Relaxed structures: ScSb3Se2Te4

In ScSb3Se2Te4, every Sb atom was replaced by Ga or As. Each began in the structure of ScSb3Se2Te4, and the atoms and the lattice relaxed within its symmetry.

ScSb3Se2Te4 (R3m), relaxed in r2SCAN+rVV10 (our DFT code):
{"group": "R3m", "cell": {"a": 4.152, "c": 60.411}, "sites": [["Sb", "3a", 0, 0, 0.0542], ["Sb", "3a", 0, 0, 0.4474], ["Sb", "3a", 0, 0, 0.9456], ["Sc", "3a", 0, 0, 0.5538], ["Se", "3a", 0, 0, 0.2464], ["Se", "3a", 0, 0, 0.7499], ["Te", "3a", 0, 0, 0.1427], ["Te", "3a", 0, 0, 0.3582], ["Te", "3a", 0, 0, 0.6406], ["Te", "3a", 0, 0, 0.8612]]}

ScSb3Se2Te4 (R3m), relaxed in BEEF-vdW (VASP):
{"group": "R3m", "cell": {"a": 4.22, "c": 62.179}, "sites": [["Sb", "3a", 0, 0, 0.0543], ["Sb", "3a", 0, 0, 0.4472], ["Sb", "3a", 0, 0, 0.9452], ["Sc", "3a", 0, 0, 0.554], ["Se", "3a", 0, 0, 0.2463], ["Se", "3a", 0, 0, 0.75], ["Te", "3a", 0, 0, 0.1421], ["Te", "3a", 0, 0, 0.359], ["Te", "3a", 0, 0, 0.6397], ["Te", "3a", 0, 0, 0.8623]]}

ScSb3Se2Te4 (R3m), relaxed in vdW-DF-cx (SIESTA):
{"group": "R3m", "cell": {"a": 4.153, "c": 59.217}, "sites": [["Sb", "3a", 0, 0, 0.0532], ["Sb", "3a", 0, 0, 0.4483], ["Sb", "3a", 0, 0, 0.9464], ["Sc", "3a", 0, 0, 0.5535], ["Se", "3a", 0, 0, 0.2456], ["Se", "3a", 0, 0, 0.7496], ["Te", "3a", 0, 0, 0.1449], ["Te", "3a", 0, 0, 0.3559], ["Te", "3a", 0, 0, 0.6427], ["Te", "3a", 0, 0, 0.86]]}

ScGa3Se2Te4 (R3m), unstable to distortion according to a learned potential, relaxed in rVV10 (our DFT code):
{"group": "R3m", "cell": {"a": 4.046, "c": 57.413}, "sites": [["Ga", "3a", 0, 0, 0.0492], ["Ga", "3a", 0, 0, 0.5531], ["Ga", "3a", 0, 0, 0.9468], ["Sc", "3a", 0, 0, 0.4455], ["Se", "3a", 0, 0, 0.2508], ["Se", "3a", 0, 0, 0.7524], ["Te", "3a", 0, 0, 0.1426], ["Te", "3a", 0, 0, 0.3584], ["Te", "3a", 0, 0, 0.6399], ["Te", "3a", 0, 0, 0.8613]]}

ScAs3Se2Te4 (R3m), relaxed in rVV10 (our DFT code):
{"group": "R3m", "cell": {"a": 4.061, "c": 58.385}, "sites": [["As", "3a", 0, 0, 0.0543], ["As", "3a", 0, 0, 0.4465], ["As", "3a", 0, 0, 0.9478], ["Sc", "3a", 0, 0, 0.5543], ["Se", "3a", 0, 0, 0.248], ["Se", "3a", 0, 0, 0.749], ["Te", "3a", 0, 0, 0.1407], ["Te", "3a", 0, 0, 0.3591], ["Te", "3a", 0, 0, 0.6415], ["Te", "3a", 0, 0, 0.8589]]}

ScAs3Se2Te4 (R3m), relaxed in BEEF-vdW (VASP):
{"group": "R3m", "cell": {"a": 4.039, "c": 60.063}, "sites": [["As", "3a", 0, 0, 0.0552], ["As", "3a", 0, 0, 0.4455], ["As", "3a", 0, 0, 0.9466], ["Sc", "3a", 0, 0, 0.5548], ["Se", "3a", 0, 0, 0.2485], ["Se", "3a", 0, 0, 0.7494], ["Te", "3a", 0, 0, 0.139], ["Te", "3a", 0, 0, 0.3611], ["Te", "3a", 0, 0, 0.6395], ["Te", "3a", 0, 0, 0.8604]]}

ScAs3Se2Te4 (R3m), relaxed in vdW-DF-cx (SIESTA):
{"group": "R3m", "cell": {"a": 3.993, "c": 57.077}, "sites": [["As", "3a", 0, 0, 0.0521], ["As", "3a", 0, 0, 0.5536], ["As", "3a", 0, 0, 0.9458], ["Sc", "3a", 0, 0, 0.4457], ["Se", "3a", 0, 0, 0.2511], ["Se", "3a", 0, 0, 0.7519], ["Te", "3a", 0, 0, 0.1419], ["Te", "3a", 0, 0, 0.3574], ["Te", "3a", 0, 0, 0.6419], ["Te", "3a", 0, 0, 0.8586]]}

ScGa3Se2Te4 (R3m), held on the lattice of ScSb3Se2Te4, relaxed in r2SCAN+rVV10 (our DFT code):
{"group": "R3m", "cell": {"a": 4.151, "c": 60.426}, "sites": [["Ga", "3a", 0, 0, 0.0516], ["Ga", "3a", 0, 0, 0.4424], ["Ga", "3a", 0, 0, 0.9504], ["Sc", "3a", 0, 0, 0.5591], ["Se", "3a", 0, 0, 0.2525], ["Se", "3a", 0, 0, 0.7462], ["Te", "3a", 0, 0, 0.1306], ["Te", "3a", 0, 0, 0.3627], ["Te", "3a", 0, 0, 0.6383], ["Te", "3a", 0, 0, 0.8662]]}

ScGa3Se2Te4 (R3m), held on the lattice of ScSb3Se2Te4, relaxed in rVV10 (our DFT code):
{"group": "R3m", "cell": {"a": 4.233, "c": 60.266}, "sites": [["Ga", "3a", 0, 0, 0.0462], ["Ga", "3a", 0, 0, 0.5579], ["Ga", "3a", 0, 0, 0.95], ["Sc", "3a", 0, 0, 0.4401], ["Se", "3a", 0, 0, 0.2555], ["Se", "3a", 0, 0, 0.7486], ["Te", "3a", 0, 0, 0.1345], ["Te", "3a", 0, 0, 0.3576], ["Te", "3a", 0, 0, 0.6406], ["Te", "3a", 0, 0, 0.8689]]}
